Relaxed structures: LaInO3

A uniaxial stress strained LaInO3 along [010]. Positive strain is tensile. The atoms and the rest of the lattice relaxed, so that the only stress is the imposed one.

LaInO3 (Pnma), -1.5% uniaxial strain along [010], relaxed in PBE (VASP):
{"group": "Pnma", "cell": {"a": 6.041, "b": 8.221, "c": 5.795}, "sites": [["In", "4b", 0, 0, 0.5], ["La", "4c", 0.0566, 0.75, 0.9839], ["O", "4c", 0.0512, 0.25, 0.6205], ["O", "8d", 0.1956, 0.062, 0.1934]]}

LaInO3 (Pnma), -0.75% uniaxial strain along [010], relaxed in PBE (VASP):
{"group": "Pnma", "cell": {"a": 6.026, "b": 8.284, "c": 5.782}, "sites": [["In", "4b", 0, 0, 0.5], ["La", "4c", 0.0561, 0.75, 0.9834], ["O", "4c", 0.0507, 0.25, 0.6201], ["O", "8d", 0.1963, 0.0627, 0.194]]}

LaInO3 (Pnma), +0.75% uniaxial strain along [010], relaxed in PBE (VASP):
{"group": "Pnma", "cell": {"a": 5.996, "b": 8.409, "c": 5.757}, "sites": [["In", "4b", 0, 0, 0.5], ["La", "4c", 0.0551, 0.75, 0.9823], ["O", "4c", 0.0501, 0.25, 0.6194], ["O", "8d", 0.1977, 0.0641, 0.1953]]}

LaInO3 (Pnma), +1.5% uniaxial strain along [010], relaxed in PBE (VASP):
{"group": "Pnma", "cell": {"a": 5.982, "b": 8.471, "c": 5.745}, "sites": [["In", "4b", 0, 0, 0.5], ["La", "4c", 0.0547, 0.75, 0.9818], ["O", "4c", 0.0498, 0.25, 0.6192], ["O", "8d", 0.1985, 0.0649, 0.196]]}

LaInO3 (Pnma), +1.5% uniaxial strain along [010], other dimensions held, relaxed in PBE (VASP):
{"group": "Pnma", "cell": {"a": 6.011, "b": 8.471, "c": 5.77}, "sites": [["In", "4b", 0, 0, 0.5], ["La", "4c", 0.0548, 0.75, 0.982], ["O", "4c", 0.0507, 0.25, 0.6198], ["O", "8d", 0.1981, 0.0649, 0.196]]}
